Crystal record: Sr5V5Si6 (Cm)

Sr5V5Si6 was derived from Sr5Mo5Si6 (Cm; itself made from Sr5Si3 by substitution) by replacing Mo by V.

How was it computed?
Structure relaxed by PBEsol in a DFT program. Also run on that structure: r2SCAN.

Computing times, on virtual CPUs of a shared Intel Xeon (Granite Rapids) server
Method | k-points | One run
PBEsol | 5×5×6 | 77 s on 2 CPUs
r2SCAN | 5×5×6 | 6.3 min on 2 CPUs
One run is the wall time to compute the 16-atom cell from scratch, at fixed geometry with those k-points, plus any analysis of its bands, orbitals and charges, which differs between methods.

The density of states is a broadened average over interpolated bands, and can be 20% or more from the value at the Fermi level itself.

Where are the atoms?
Monoclinic, Cm (No. 8), with a = 11.157 Å, b = 11.650 Å, c = 7.773 Å, β = 132.4°
Si 2a (0.9052, 0, 0.267), 2a (0.3989, 0, 0.519), 2a (0.6466, 0, 0.582), 2a (0.0602, 0, 0.671), 4b (0.0519, 0.2912, 0.049)
Sr 4b (0.3381, 0.1651, 0.153), 4b (0.2085, 0.1878, 0.549), 2a (0.9993, 0, 0.992)
V 4b (0.2469, 0.4214, 0.373), 4b (0.1561, 0.4064, 0.902), 2a (0.4867, 0, 0.917)

What does the calculation predict?
Property | PBEsol | r2SCAN
Formation energy (eV/atom) | −0.078 | n/a
Volume per atom (Å³) | 23.33 | n/a
Density of states within 0.4 eV of E_F (states/eV per atom) | 0.58 | 0.49

It has no band gap in PBEsol, and the states at the Fermi level are mainly V d. The machine-learned potential SevenNet-l3i5 has no result, as it relaxes the parent to another structure.